Cubic LaSeCl from first principles

The starting structure is a calculated one from the Alexandria database (agm003159971).

How was it computed?
We optimised the atoms and lattice with plane-wave HSE06 in VASP, keeping the symmetry. We then ran G0W0@PBE (VASP) on the result. For comparison we relaxed it with r2SCAN (VASP).

Computing times, on virtual CPUs of a shared Intel Xeon server
Method | k-points | One run
HSE06 (VASP) | 4×4×4 | 9 min on 1 CPU
r2SCAN (VASP) | 8×8×8 | 2.5 min on 1 CPU
TASK (VASP) | 8×8×8 | 83 s on 1 CPU
DD-r2SCANH (VASP) | 4×4×4 | 3.4 min on 1 CPU
G0W0@PBE (VASP) | 6×6×6 | 15 min on 16 CPUs
evGW@r2SCAN (VASP) | 4×4×4 | 7.4 min on 12 CPUs
RPA@r2SCAN (VASP) | n/a | 31 min on 8 CPUs
G0W0+BSE (VASP) | 7×7×7 | 10 min on 16 CPUs
One run is the wall time to compute the 3-atom cell from scratch, at fixed geometry with those k-points, plus any analysis of its bands, orbitals and charges, which differs between methods. One run of DD-r2SCANH (VASP) leaves out the run for its permittivity. Semilocal runs correct the energies, forces and stresses of HSE06 (VASP) for a coarse k-mesh, and a single run's time leaves them out. The time of a method with +BSE in its name includes its semilocal bands and screening, but not the run whose gap it borrows. The RPA's time for a cell covers about twenty starts of its program, on the primitive cell and several k-meshes, which count as one run.

The G0W0@PBE gap is rough, as its basis and k-mesh aren't fully converged. Optical values are for the mean permittivity over polarisations, from direct transitions, broadened by 0.1 eV or more, and lack excitons, local fields and phonons. They have a k-mesh of their own (22×22×22), which can leave them a few per cent off. For G0W0@PBE they come from the transitions of r2SCAN, all moved by the difference between the direct gaps, which can jump by a few tenths of an eV where that gap changes its k-point or its bands. For HSE06 they come from its own bands, often on a coarser mesh. The onset of absorption is not the band gap. In tests on known crystals, it was typically 23% too low in PBEsol and 8% too low in r2SCAN, but 9% too high with the hybrid HSE06. In tests on transparent crystals, the index at 589 nm was typically 11% too high in PBEsol and 6% too high in r2SCAN, and 3 or 4% off with the hybrid HSE06. The HSE06 k-mesh is coarse, which can put its gap about 0.05 eV off. A review of the runs doubts the reflectance at 589 nm and onset of strong absorption (10 per μm) from DD-r2SCANH (VASP), G0W0@PBE (VASP) and evGW@r2SCAN (VASP), as the result may have an error that comes from the set-up or the analysis.

Where are the atoms?
The crystal is cubic (F-43m). Its primitive cell in extended XYZ format, in Å:
3
Lattice="0 3.5066 3.5066 3.5066 0 3.5066 3.5066 3.5066 0" pbc="T T T"
Cl 1.753 1.753 1.753
Se 5.26 5.26 5.26
La 0 0 0

What is known of its stability?
At 0 K, PBEsol in the program VASP finds no imaginary vibration at the zone centre. The RPA's numerical error is about 5 meV per atom in a crystal with a clear gap and 15 in one without, or at times three times that, so it doesn't resolve smaller differences. In RPA@r2SCAN (VASP), at the HSE06 geometry, this crystal's formation energy from the elements is −2.361 eV/atom.

What does the calculation predict?
Property | Method and value
Band gap (eV) | HSE06 gives 4.14, G0W0@PBE gives 4.26, r2SCAN gives 3.53
Formation energy (eV/atom) | HSE06 gives −2.397, r2SCAN gives −2.502
Volume per atom (Å³) | HSE06 gives 28.74, r2SCAN gives 28.87
Onset of strong absorption (10 per μm), in eV | HSE06 gives 4.40, G0W0@PBE gives 5.59, r2SCAN gives 3.67
Reflectance at 589 nm (%) | HSE06 gives 15.7, G0W0@PBE gives 13.4, r2SCAN gives 18.1

In HSE06 the gap is indirect; the valence edge is mainly Se p and Cl p; the conduction edge is mainly La d. evGW@r2SCAN tends to overestimate gaps. The self-consistent evGW@r2SCAN in the program VASP gives a band gap of 5.12 eV.

What has been measured?
A sample of this composition has been made, with a cell that fits Pnma (Schurz et al., 2013).